Orthorhombic MnVFeSi from first principles

This crystal was modelled from Mn3Si (Fm-3m) by replacing 33.3% of the Mn by V in an ordered pattern, then making a 2 + 2 superlattice of Mn and Fe (001) planes.

How was it computed?
The geometry is from PBEsol (VASP, 500 eV cutoff) under symmetry constraints. Single-point runs followed with rMS-RPBEl (VASP).

Computing times, on virtual CPUs of a shared Intel Xeon server
Method | k-points | One run
PBEsol (VASP) | 9×9×6 | not given
rMS-RPBEl (VASP) | 9×9×6 | not given
PBEsol+DMFT (w2dynamics) | 10×8×6 | 20 min on 16 CPUs
One run is the wall time to compute the 8-atom cell from scratch, at fixed geometry with those k-points, plus any analysis of its bands, orbitals and charges, which differs between methods. DMFT's k-points and times are for primitive cells, which can have fewer atoms, and one run covers its bands and all the iterations of its loop.

rMS-RPBEl is a regularised meta-GGA “made simple”, meant for molecules on metals. The density of states is a broadened average over interpolated bands, and can be 20% or more from the value at the Fermi level itself. Bulk MnVFeSi (2 + 2 superlattice) was computed with parallel spins. At its relaxed geometry under PBEsol, one antiparallel start ends within 15 meV per magnetic atom, so the true order is left open.

What does the calculation predict?
Property | Method and value
Spin moment per atom (μB) | rMS-RPBEl gives 1.03
Density of states within 0.4 eV of E_F (states/eV per atom) | rMS-RPBEl gives 0.81

The machine-learned potential SevenNet-0 has no result, as it relaxes the crystal to another structure. Dynamical mean-field theory (PBEsol+DMFT in w2dynamics; U = 6.6 eV and J = 0.82 eV on Fe d; U = 6 eV and J = 0.76 eV on Mn d; U = 4.9 eV and J = 0.64 eV on V d) describes the paramagnet at 600 K. Such results depend on U and J. The paramagnet is a bad metal, in which d electrons of Fe and Mn scatter too strongly to form quasiparticles, so it has no mass enhancement. It has unscreened d moments of up to 2.0 μB.

Where are the atoms?
data_MnVFeSi
_symmetry_space_group_name_H-M 'Pmm2'
_symmetry_Int_Tables_number 25
_cell_length_a 3.991
_cell_length_b 4.024
_cell_length_c 5.68
_cell_angle_alpha 90
_cell_angle_beta 90
_cell_angle_gamma 90
loop_
_atom_site_label
_atom_site_fract_x
_atom_site_fract_y
_atom_site_fract_z
Si1 0.5 0.5 0.9991
Si2 0 0 0.5047
Fe1 0 0 0.997
Mn1 0.5 0.5 0.496
Fe2 0.5 0 0.7507
Mn2 0 0.5 0.2518
V1 0 0.5 0.7535
V2 0.5 0 0.2472